Computed properties of Zn5S3TeSe (P1)

This crystal was derived from Zn5S3Se2 (C2; itself made from ZnS by substitution) by replacing 50% of the Se by Te in an ordered pattern.

Structure relaxed by r2SCAN in our DFT code. Also run on that structure: the hybrid HSE06 (our DFT code). Relaxed separately: PBEsol (our DFT code).

Computing times, on virtual CPUs of a shared AMD EPYC server
Method | k-points | One run
r2SCAN (our DFT code) | 6×6×4 | 3.9 min on 1 CPU
PBEsol (our DFT code) | 6×6×4 | 1.9 min on 1 CPU
r2SCAN+SOC (our DFT code) | 6×6×4 | 13 min on 8 CPUs
HSE06 (our DFT code) | 3×3×2 | 1.7 min on 1 CPU
DD-r2SCANH (VASP) | 3×3×2 | not given
One run is the wall time to compute the 10-atom cell from scratch, at fixed geometry with those k-points, plus any analysis of its bands, orbitals and charges, which differs between methods. One run of DD-r2SCANH (VASP) leaves out the run for its permittivity.

Spin-orbit coupling is left out of the properties listed below, though the crystal holds Te. The formation energy's elemental references include the S8 molecule.

Band gap (eV): r2SCAN gives 2.17, HSE06 gives 2.73, PBEsol gives 1.58
Formation energy (eV/atom): r2SCAN gives −0.853, PBEsol gives −0.688
Volume per atom (Å³): r2SCAN gives 21.79, PBEsol gives 21.36
Mean static permittivity: r2SCAN gives 9.4, PBEsol gives 10.1
Bulk modulus (GPa): PBEsol gives 69
Harmonic-mean electron mass (m_e): r2SCAN gives 0.158, PBEsol gives 0.129

In r2SCAN the gap is direct; the conduction edge is mainly Zn s and S s.

At 0 K, r2SCAN finds no imaginary vibration at the zone centre. Its r2SCAN energy of mixing from Zn5S3Se2 and Zn5S3Te2 in the C2 structure is +4 meV/atom.

The crystal is triclinic (P1). Its primitive cell in POSCAR format:
Zn5S3TeSe
1.0
6.2403 -2.7939 0.0013
6.2402 2.7936 0.0004
-6.2394 -0.0008 6.2473
S Zn Te Se
3 5 1 1
Direct
0.4582 0.7552 0.3074
0.2454 0.5467 0.6908
0.8474 0.1455 0.4972
0.1675 0.9969 0.785
0.0314 0.799 0.226
0.8158 0.5667 0.5776
0.5715 0.4445 0.0024
0.4129 0.1939 0.4089
0.6501 0.9498 0.8982
0.0498 0.352 0.1065